Relaxed structures: Sr2Zn3As2O2

In Sr2Zn3As2O2, every Sr atom was replaced by Ge, Sn or Ba. Each began in the structure of Sr2Zn3As2O2, and the atoms and the lattice relaxed within its symmetry.

Sr2Zn3As2O2 (I4/mmm), relaxed in PBEsol:
{"group": "I4/mmm", "cell": {"a": 4.061, "c": 18.658}, "sites": [["As", "4e", 0, 0, 0.1678], ["O", "4c", 0, 0.5, 0], ["Sr", "4e", 0, 0, 0.4146], ["Zn", "2a", 0, 0, 0], ["Zn", "4d", 0, 0.5, 0.25]]}

Sn2Zn3As2O2 (I4/mmm), unstable to distortion according to a learned potential, relaxed in PBEsol:
{"group": "I4/mmm", "cell": {"a": 4.052, "c": 18.121}, "sites": [["As", "4e", 0, 0, 0.1644], ["O", "4c", 0, 0.5, 0], ["Sn", "4e", 0, 0, 0.4136], ["Zn", "2a", 0, 0, 0], ["Zn", "4d", 0, 0.5, 0.25]]}

Ba2Zn3As2O2 (I4/mmm), held on the lattice of Sr2Zn3As2O2, relaxed in PBEsol:
{"group": "I4/mmm", "cell": {"a": 4.061, "c": 18.645}, "sites": [["As", "4e", 0, 0, 0.171], ["Ba", "4e", 0, 0, 0.4088], ["O", "4c", 0, 0.5, 0], ["Zn", "2a", 0, 0, 0], ["Zn", "4d", 0, 0.5, 0.25]]}
